Relaxed structures: YCu2Si2

Films of YCu2Si2 with (100) faces were cut to different thicknesses. Each has the bulk's composition, and bare surfaces. The in-plane lattice was held at the bulk's, and all atoms relaxed.

YCu2Si2 (I4/mmm), relaxed in r2SCAN:
{"group": "I4/mmm", "cell": {"a": 3.961, "c": 9.928}, "sites": [["Cu", "4d", 0, 0.5, 0.25], ["Si", "4e", 0, 0, 0.3818], ["Y", "2a", 0, 0, 0]]}

YCu2Si2 (I4/mmm), relaxed in PBEsol:
{"group": "I4/mmm", "cell": {"a": 3.928, "c": 9.886}, "sites": [["Cu", "4d", 0, 0.5, 0.25], ["Si", "4e", 0, 0, 0.3817], ["Y", "2a", 0, 0, 0]]}

YCu2Si2 (I4/mmm), relaxed in r2SCAN+SOC:
{"group": "I4/mmm", "cell": {"a": 3.961, "c": 9.929}, "sites": [["Cu", "4d", 0, 0.5, 0.25], ["Si", "4e", 0, 0, 0.3818], ["Y", "2a", 0, 0, 0]]}

The (100) surface of YCu2Si2 (I4/mmm), 3.9 Å film, relaxed in r2SCAN:
10
Lattice="9.9308 0 0 0 3.9605 0 0 0 14.9642" pbc="T T F"
Si 1.221 1.98 6.377
Si 8.71 1.98 6.377
Cu 2.451 0 6.64
Cu 7.48 0 6.64
Y 4.965 1.98 6.765
Y 0 0 8.199
Cu 2.515 1.98 8.324
Cu 7.416 1.98 8.324
Si 3.744 0 8.587
Si 6.186 0 8.587

The (100) surface of YCu2Si2 (I4/mmm), 3.9 Å film, relaxed in PBEsol:
10
Lattice="9.8859 0 0 0 3.928 0 0 0 14.9642" pbc="T T F"
Si 1.223 1.964 6.37
Si 8.663 1.964 6.37
Cu 2.458 0 6.631
Cu 7.428 0 6.631
Y 4.943 1.964 6.782
Y 0 0 8.182
Cu 2.485 1.964 8.334
Cu 7.401 1.964 8.334
Si 3.72 0 8.594
Si 6.166 0 8.594

The (100) surface of YCu2Si2 (I4/mmm), 3.9 Å film, relaxed in r2SCAN+SOC:
10
Lattice="9.9274 0 0 0 3.961 0 0 0 14.9642" pbc="T T F"
Si 1.221 1.98 6.376
Si 8.707 1.98 6.376
Cu 2.45 0 6.64
Cu 7.477 0 6.64
Y 4.964 1.98 6.765
Y 0 0 8.199
Cu 2.513 1.98 8.324
Cu 7.414 1.98 8.324
Si 3.743 0 8.588
Si 6.185 0 8.588

The (100) surface of YCu2Si2 (I4/mmm), 5.9 Å film, relaxed in r2SCAN:
15
Lattice="9.9308 0 0 0 3.9605 0 0 0 16.9283" pbc="T T F"
Si 1.176 1.98 6.346
Si 8.755 1.98 6.346
Cu 2.376 0 6.624
Cu 7.554 0 6.624
Y 4.965 1.98 6.625
Y 0 0 8.464
Si 3.78 0 8.464
Si 6.15 0 8.464
Cu 2.421 1.98 8.464
Cu 7.509 1.98 8.464
Cu 2.376 0 10.304
Cu 7.554 0 10.304
Y 4.965 1.98 10.303
Si 1.176 1.98 10.583
Si 8.755 1.98 10.583

The (100) surface of YCu2Si2 (I4/mmm), 5.9 Å film, relaxed in PBEsol:
15
Lattice="9.8859 0 0 0 3.928 0 0 0 16.9283" pbc="T T F"
Si 1.178 1.964 6.351
Si 8.708 1.964 6.351
Cu 2.378 0 6.62
Cu 7.507 0 6.62
Y 4.943 1.964 6.634
Y 0 0 8.464
Si 3.762 0 8.464
Si 6.124 0 8.464
Cu 2.403 1.964 8.464
Cu 7.483 1.964 8.464
Cu 2.378 0 10.308
Cu 7.507 0 10.308
Y 4.943 1.964 10.294
Si 1.178 1.964 10.578
Si 8.708 1.964 10.578

The (100) surface of YCu2Si2 (I4/mmm), 5.9 Å film, relaxed in r2SCAN+SOC:
15
Lattice="9.9274 0 0 0 3.961 0 0 0 16.9283" pbc="T T F"
Si 1.176 1.98 6.345
Si 8.752 1.98 6.345
Cu 2.376 0 6.624
Cu 7.551 0 6.624
Y 4.964 1.98 6.625
Y 0 0 8.464
Si 3.779 0 8.464
Si 6.148 0 8.464
Cu 2.42 1.98 8.464
Cu 7.507 1.98 8.464
Cu 2.376 0 10.304
Cu 7.551 0 10.304
Y 4.964 1.98 10.303
Si 1.176 1.98 10.583
Si 8.752 1.98 10.583

The (100) surface of YCu2Si2 (I4/mmm), 7.9 Å film, relaxed in r2SCAN:
20
Lattice="9.9308 0 0 0 3.9605 0 0 0 18.8925" pbc="T T F"
Si 1.188 1.98 6.342
Si 8.743 1.98 6.342
Cu 2.377 0 6.609
Cu 7.554 0 6.609
Y 4.965 1.98 6.589
Si 3.785 0 8.431
Si 6.146 0 8.431
Cu 2.448 1.98 8.448
Cu 7.482 1.98 8.448
Y 0 0 8.466
Cu 2.517 0 10.445
Cu 7.414 0 10.445
Y 4.965 1.98 10.426
Si 1.18 1.98 10.462
Si 8.75 1.98 10.462
Y 0 0 12.304
Cu 2.588 1.98 12.284
Cu 7.342 1.98 12.284
Si 3.777 0 12.551
Si 6.154 0 12.551

The (100) surface of YCu2Si2 (I4/mmm), 7.9 Å film, relaxed in PBEsol:
20
Lattice="9.8859 0 0 0 3.928 0 0 0 18.8925" pbc="T T F"
Si 1.188 1.964 6.356
Si 8.698 1.964 6.356
Cu 2.383 0 6.615
Cu 7.503 0 6.615
Y 4.943 1.964 6.61
Si 3.767 0 8.447
Si 6.119 0 8.447
Cu 2.437 1.964 8.449
Cu 7.449 1.964 8.449
Y 0 0 8.474
Cu 2.506 0 10.444
Cu 7.379 0 10.444
Si 1.176 1.964 10.446
Y 4.943 1.964 10.419
Si 8.71 1.964 10.446
Y 0 0 12.283
Cu 2.56 1.964 12.278
Cu 7.326 1.964 12.278
Si 3.755 0 12.537
Si 6.131 0 12.537

The (100) surface of YCu2Si2 (I4/mmm), 7.9 Å film, relaxed in r2SCAN+SOC:
20
Lattice="9.9274 0 0 0 3.961 0 0 0 18.8925" pbc="T T F"
Si 1.188 1.98 6.341
Si 8.739 1.98 6.341
Cu 2.376 0 6.608
Cu 7.551 0 6.608
Y 4.964 1.98 6.589
Si 3.784 0 8.431
Si 6.144 0 8.431
Cu 2.448 1.98 8.448
Cu 7.48 1.98 8.448
Y 0 0 8.466
Cu 2.516 0 10.445
Cu 7.411 0 10.445
Y 4.964 1.98 10.426
Si 1.18 1.98 10.462
Si 8.747 1.98 10.462
Y 0 0 12.304
Cu 2.587 1.98 12.284
Cu 7.34 1.98 12.284
Si 3.775 0 12.551
Si 6.152 0 12.551
